Crystal record: BaSr2MgSn2O8 (P-3m1)

BaSr2MgSn2O8 was modelled from BaSr2MgSi2O8 (P-3m1) by replacing Si by Sn.

The geometry is from PBE (our DFT code, 420 eV cutoff) under symmetry constraints. Single-point runs followed with the hybrid HSE06@PBE (GPAW). Values from the machine-learned potential SevenNet-0+D3(BJ) follow a separate relaxation.

Computing times, on virtual CPUs of a shared Intel Xeon (Granite Rapids) server
Method | k-points | One run
PBE (our DFT code) | 5×5×4 | 24 s on 1 CPU
r2SCAN (our DFT code) | 5×5×4 | 44 s on 1 CPU
HSE06@PBE (GPAW) | 3×3×2 | not given
SevenNet-0+D3(BJ) | n/a | 1 s on 1 CPU
One run is the wall time to compute the 14-atom cell from scratch, at fixed geometry with those k-points, plus any analysis of its bands, orbitals and charges, which differs between methods.

A machine-learned potential finds that this structure, once disturbed, distorts and gains at least 39 meV per atom.

Property | Method and value
Band gap (eV) | PBE gives 2.22, HSE06@PBE gives 3.81
Formation energy (eV/atom) | PBE gives −2.200, SevenNet-0+D3(BJ) gives −2.369
Volume per atom (Å³) | PBE gives 15.87, SevenNet-0+D3(BJ) gives 15.51
Harmonic-mean electron mass (m_e) | PBE gives 0.358
Highest TO phonon at Γ (cm⁻¹) | PBE gives 738, SevenNet-0+D3(BJ) gives 744

In PBE the gap is direct; the valence edge is mainly O p; the conduction edge is mainly O p, Sn s and O s.

At 0 K, PBE finds it unstable, with imaginary vibration at the zone centre (down to 139i cm⁻¹).

{"space_group": "P-3m1 (No. 164)", "abc_angstrom": [5.879, 5.879, 7.424], "angles": [90, 90, 120], "sites": [["O", "2d", 0.6667, 0.3333, 0.4424], ["O", "6i", 0.1626, 0.3252, 0.1728], ["Mg", "1a", 0, 0, 0], ["Sn", "2d", 0.3333, 0.6667, 0.2975], ["Sr", "2d", 0.6667, 0.3333, 0.13], ["Ba", "1b", 0, 0, 0.5]]}